Relaxed structures: LaInS2

In LaInS2, every In atom was replaced by Na or Tl. Each began in the structure of LaInS2, and the atoms and the lattice relaxed within its symmetry.

LaInS2 (R3m), relaxed in PBEsol (VASP):
{"group": "R3m", "cell": {"a": 4.211, "c": 21.629}, "sites": [["In", "3a", 0, 0, 0.1711], ["La", "3a", 0, 0, 0.0006], ["S", "3a", 0, 0, 0.3992], ["S", "3a", 0, 0, 0.5919]]}

LaInS2 (R3m), relaxed in r2SCAN (VASP):
{"group": "R3m", "cell": {"a": 4.259, "c": 22.426}, "sites": [["In", "3a", 0, 0, 0.8261], ["La", "3a", 0, 0, 0.9997], ["S", "3a", 0, 0, 0.4078], ["S", "3a", 0, 0, 0.6037]]}

LaInS2 (R3m), relaxed in vdW-DF2 (VASP):
{"group": "R3m", "cell": {"a": 4.355, "c": 23.338}, "sites": [["In", "3a", 0, 0, 0.8273], ["La", "3a", 0, 0, 0.0007], ["S", "3a", 0, 0, 0.4053], ["S", "3a", 0, 0, 0.604]]}

LaInS2 (R3m), relaxed in SCAN0 (VASP):
{"group": "R3m", "cell": {"a": 4.243, "c": 22.789}, "sites": [["In", "3a", 0, 0, 0.1768], ["La", "3a", 0, 0, 0.0003], ["S", "3a", 0, 0, 0.3938], ["S", "3a", 0, 0, 0.5918]]}

LaNaS2 (R3m), unstable to distortion according to a learned potential, relaxed in HSE06 (VASP):
{"group": "R3m", "cell": {"a": 4.168, "c": 21.087}, "sites": [["La", "3a", 0, 0, 0.9976], ["Na", "3a", 0, 0, 0.171], ["S", "3a", 0, 0, 0.406], ["S", "3a", 0, 0, 0.5881]]}

LaNaS2 (R3m), unstable to distortion according to a learned potential, relaxed in PBEsol (VASP):
{"group": "R3m", "cell": {"a": 4.134, "c": 20.79}, "sites": [["La", "3a", 0, 0, 0.9975], ["Na", "3a", 0, 0, 0.1706], ["S", "3a", 0, 0, 0.4067], ["S", "3a", 0, 0, 0.5879]]}

LaNaS2 (R3m), unstable to distortion according to a learned potential, relaxed in r2SCAN (VASP):
{"group": "R3m", "cell": {"a": 4.171, "c": 21.04}, "sites": [["La", "3a", 0, 0, 0.0024], ["Na", "3a", 0, 0, 0.8291], ["S", "3a", 0, 0, 0.4125], ["S", "3a", 0, 0, 0.5932]]}

LaNaS2 (R3m), unstable to distortion according to a learned potential, relaxed in vdW-DF2 (VASP):
{"group": "R3m", "cell": {"a": 4.248, "c": 21.393}, "sites": [["La", "3a", 0, 0, 0.9977], ["Na", "3a", 0, 0, 0.171], ["S", "3a", 0, 0, 0.4071], ["S", "3a", 0, 0, 0.587]]}

LaNaS2 (R3m), unstable to distortion according to a learned potential, relaxed in SCAN0 (VASP):
{"group": "R3m", "cell": {"a": 4.16, "c": 20.987}, "sites": [["La", "3a", 0, 0, 0.9976], ["Na", "3a", 0, 0, 0.1711], ["S", "3a", 0, 0, 0.4066], ["S", "3a", 0, 0, 0.5874]]}

LaTlS2 (R3m), relaxed in PBEsol (VASP):
{"group": "R3m", "cell": {"a": 4.217, "c": 21.967}, "sites": [["La", "3a", 0, 0, 0.0007], ["S", "3a", 0, 0, 0.4059], ["S", "3a", 0, 0, 0.601], ["Tl", "3a", 0, 0, 0.8298]]}

LaTlS2 (R3m), relaxed in r2SCAN (VASP):
{"group": "R3m", "cell": {"a": 4.263, "c": 22.567}, "sites": [["La", "3a", 0, 0, 0.0008], ["S", "3a", 0, 0, 0.4052], ["S", "3a", 0, 0, 0.6021], ["Tl", "3a", 0, 0, 0.8292]]}

LaTlS2 (R3m), relaxed in vdW-DF2 (VASP):
{"group": "R3m", "cell": {"a": 4.358, "c": 23.353}, "sites": [["La", "3a", 0, 0, 0.9987], ["S", "3a", 0, 0, 0.3973], ["S", "3a", 0, 0, 0.5963], ["Tl", "3a", 0, 0, 0.1705]]}

LaTlS2 (R3m), relaxed in SCAN0 (VASP):
{"group": "R3m", "cell": {"a": 4.248, "c": 22.606}, "sites": [["La", "3a", 0, 0, 0.0007], ["S", "3a", 0, 0, 0.4056], ["S", "3a", 0, 0, 0.6029], ["Tl", "3a", 0, 0, 0.8281]]}

LaNaS2 (R3m), held on the lattice of LaInS2, relaxed in HSE06 (VASP):
{"group": "R3m", "cell": {"a": 4.248, "c": 22.62}, "sites": [["La", "3a", 0, 0, 0.9969], ["Na", "3a", 0, 0, 0.1788], ["S", "3a", 0, 0, 0.3974], ["S", "3a", 0, 0, 0.5897]]}

LaNaS2 (R3m), held on the lattice of LaInS2, relaxed in PBEsol (VASP):
{"group": "R3m", "cell": {"a": 4.211, "c": 21.629}, "sites": [["La", "3a", 0, 0, 0.0026], ["Na", "3a", 0, 0, 0.8272], ["S", "3a", 0, 0, 0.4098], ["S", "3a", 0, 0, 0.5977]]}

LaNaS2 (R3m), held on the lattice of LaInS2, relaxed in r2SCAN (VASP):
{"group": "R3m", "cell": {"a": 4.258, "c": 22.423}, "sites": [["La", "3a", 0, 0, 0.9972], ["Na", "3a", 0, 0, 0.1761], ["S", "3a", 0, 0, 0.3996], ["S", "3a", 0, 0, 0.5899]]}

LaNaS2 (R3m), held on the lattice of LaInS2, relaxed in vdW-DF2 (VASP):
{"group": "R3m", "cell": {"a": 4.354, "c": 23.342}, "sites": [["La", "3a", 0, 0, 0.9966], ["Na", "3a", 0, 0, 0.1818], ["S", "3a", 0, 0, 0.3956], ["S", "3a", 0, 0, 0.5886]]}

LaNaS2 (R3m), held on the lattice of LaInS2, relaxed in SCAN0 (VASP):
{"group": "R3m", "cell": {"a": 4.243, "c": 22.796}, "sites": [["La", "3a", 0, 0, 0.9968], ["Na", "3a", 0, 0, 0.18], ["S", "3a", 0, 0, 0.3967], ["S", "3a", 0, 0, 0.5892]]}
